Computed properties of Cs3IrH6 (Fm-3m)

The starting structure is a calculated one from the Alexandria database (agm006007791).

How was it computed?
Our DFT code relaxed the cell in HSE06, with our DFT code's soft PAW datasets, plane waves to 420 eV, Gaussian smearing of 0.02 eV. A copy was also relaxed with r2SCAN (our DFT code) and r2SCAN+D3(BJ)+SOC (our DFT code).

Computing times, on virtual CPUs of a shared AMD EPYC server
Method | k-points | One run
HSE06 (our DFT code) | 5×5×5 | 34 s on 2 CPUs
HSE06 (VASP) | 3×3×3 | not given
r2SCAN (our DFT code) | 5×5×5 | 16 s on 1 CPU
TM (VASP) | 5×5×5 | not given
r2SCAN+D3(BJ)+SOC (our DFT code) | 5×5×5 | 30 s on 1 CPU
HISS+SOC (our DFT code) | 3×3×3 | 80 s on 2 CPUs
One run is the wall time to compute the 10-atom cell from scratch, at fixed geometry with those k-points, plus any analysis of its bands, orbitals and charges, which differs between methods. Semilocal runs correct the energies, forces and stresses of HSE06 (VASP) for a coarse k-mesh, and a single run's time leaves them out.

Where are the atoms?
The crystal is cubic (Fm-3m). Its primitive cell in POSCAR format:
Cs3IrH6
1.0
0 4.56 4.56
4.56 0 4.56
4.56 4.56 0
H Cs Ir
6 3 1
Direct
0.6842 0.3158 0.3158
0.3158 0.6842 0.6842
0.3158 0.6842 0.3158
0.6842 0.3158 0.6842
0.3158 0.3158 0.6842
0.6842 0.6842 0.3158
0 0 0
0.25 0.25 0.25
0.75 0.75 0.75
0.5 0.5 0.5

What is known of its stability?
At 0 K, PBEsol in our DFT code finds no imaginary vibration at the zone centre, though the machine-learned potential SevenNet-l3i5+D3(BJ) finds it unstable, with imaginary vibration in a supercell of 80 atoms (down to 108i cm⁻¹).

What does the calculation predict?
Band gap (eV): HSE06 gives 4.16, r2SCAN gives 3.21, r2SCAN+D3(BJ)+SOC gives 2.88
Formation energy (eV/atom): HSE06 gives −0.408, r2SCAN gives −0.444, r2SCAN+D3(BJ)+SOC gives −0.462
Volume per atom (Å³): HSE06 gives 18.96, r2SCAN gives 18.82, r2SCAN+D3(BJ)+SOC gives 18.37
Harmonic-mean electron mass (m_e): r2SCAN gives 0.502, r2SCAN+D3(BJ)+SOC gives 0.502

In HSE06 the gap is direct; the valence edge is mainly Ir d; the conduction edge is mainly Ir d and Cs d.